Computed properties of NiAgCuAl (Pmmm)

This crystal was derived from PtAgCuAl (Pmmm; itself made from Pt2CuAl by substitution) by replacing Pt by Ni.

VASP relaxed the cell in r2SCAN, with PBE PAW potentials (Al, Ni, Cu, Ag), a 500 eV cutoff, Gaussian smearing of 0.1 eV. That geometry also served for the hybrid HSE06 (VASP). A copy was also relaxed with PBEsol (VASP) and the machine-learned potential MACE-MPA-0.

Computing times, on virtual CPUs of a shared AMD EPYC server
Method | k-points | One run
r2SCAN (VASP) | 10×8×9 | not given
r2SCAN (GPAW) | 10×8×9 | 4.4 min on 8 CPUs
PBEsol (VASP) | 10×8×9 | not given
SCAN (VASP) | 10×8×9 | not given
OFR2 (VASP) | 10×8×9 | not given
HSE06 (VASP) | 8×8×8 | not given
MACE-MPA-0 | n/a | under 1 s on 1 CPU
One run is the wall time to compute the 4-atom cell from scratch, at fixed geometry with those k-points, plus any analysis of its bands, orbitals and charges, which differs between methods. HSE06 (VASP) takes its exact exchange from every second k-point along each axis.

The properties listed below are for a state with no moment on Ni. The Fermi velocity is from interpolated bands, which at times puts it 10 to 20% too low. HSE06 tends to make a metal's bands too wide and its moments too large, so a GGA is often nearer to measurement. The density of states is a broadened average over interpolated bands, and can be 20% or more from the value at the Fermi level itself.

{"space_group": "Pmmm (No. 47)", "abc_angstrom": [3.535, 3.779, 3.933], "angles": [90, 90, 90], "sites": [["Al", "1a", 0, 0, 0], ["Cu", "1d", 0.5, 0, 0.5], ["Ag", "1g", 0, 0.5, 0.5], ["Ni", "1f", 0.5, 0.5, 0]]}

Property | r2SCAN | HSE06 | PBEsol | MACE-MPA-0
Formation energy (eV/atom) | −0.129 | n/a | −0.177 | −0.143
Volume per atom (Å³) | 13.14 | n/a | 12.97 | 13.52
Bulk modulus (GPa) | n/a | n/a | n/a | 135
Density of states at E_F (states/eV per atom) | 0.41 | 0.29 | 0.43 | n/a
Mean Fermi velocity (10⁵ m/s) | 6.1 | 8.9 | 5.9 | n/a

It has no band gap in r2SCAN. It has none in HSE06 either. The force field EAM disagrees on the volume per atom, giving 14.57 Å³. RPA@r2SCAN in the program VASP has no result, as it didn't converge within the allowed steps.

At 0 K, MACE-MPA-0 finds no imaginary vibration in a supercell of 32 atoms.